Computed properties of Zr3Ti2Ag (P4/mmm)

The starting structure is a calculated one from the Alexandria database (agm003435760).

Method
r2SCAN: meta-GGA DFT (our DFT code), gave the structure
HSE06: hybrid DFT (our DFT code), at the r2SCAN geometry
PBEsol: plane-wave DFT (our DFT code), relaxed for itself
MACE-MPA-0: machine-learned potential, relaxed for itself

Computing times, on virtual CPUs of a shared AMD EPYC server
Method | k-points | One run
r2SCAN (our DFT code) | 11×11×3 | 29 s on 1 CPU
r2SCAN (VASP) | 11×11×3 | not given
PBEsol (our DFT code) | 11×11×3 | 21 s on 1 CPU
r2SCAN+SOC (our DFT code) | 11×11×3 | 70 s on 1 CPU
HSE06 (our DFT code) | 10×10×3 | 71 s on 4 CPUs
MACE-MPA-0 | n/a | under 1 s on 1 CPU
One run is the wall time to compute the 6-atom cell from scratch, at fixed geometry with those k-points, plus any analysis of its bands, orbitals and charges, which differs between methods.

HSE06 tends to make a metal's bands too wide and its moments too large, so a GGA is often nearer to measurement. The density of states is a broadened average over interpolated bands, and can be 20% or more from the value at the Fermi level itself.

Structure
The crystal is tetragonal (P4/mmm). Its primitive cell in POSCAR format:
Zr3Ti2Ag
1.0
3.099 0 0
0 3.099 0
0 0 12.6141
Ti Zr Ag
2 3 1
Direct
0.5 0.5 0.1702
0.5 0.5 0.8298
0 0 0
0 0 0.3311
0 0 0.6689
0.5 0.5 0.5

Properties
Formation energy (eV/atom): r2SCAN gives −0.008, PBEsol gives −0.031, MACE-MPA-0 gives −0.012
Volume per atom (Å³): r2SCAN gives 20.19, PBEsol gives 19.44, MACE-MPA-0 gives 20.31
Bulk modulus (GPa): PBEsol gives 108, MACE-MPA-0 gives 101
Density of states at E_F (states/eV per atom): r2SCAN gives 1.10, HSE06 gives 0.88, PBEsol gives 1.19
Shear modulus (GPa): PBEsol gives 43, MACE-MPA-0 gives 31
Debye temperature from elasticity (K): PBEsol gives 311, MACE-MPA-0 gives 269
Highest phonon at Γ (cm⁻¹): PBEsol gives 231, MACE-MPA-0 gives 196

It has no band gap in r2SCAN, and the states at the Fermi level are mainly Zr d and Ti d. It has none in HSE06 either.

Stability
At 0 K, PBEsol finds no imaginary vibration at the zone centre.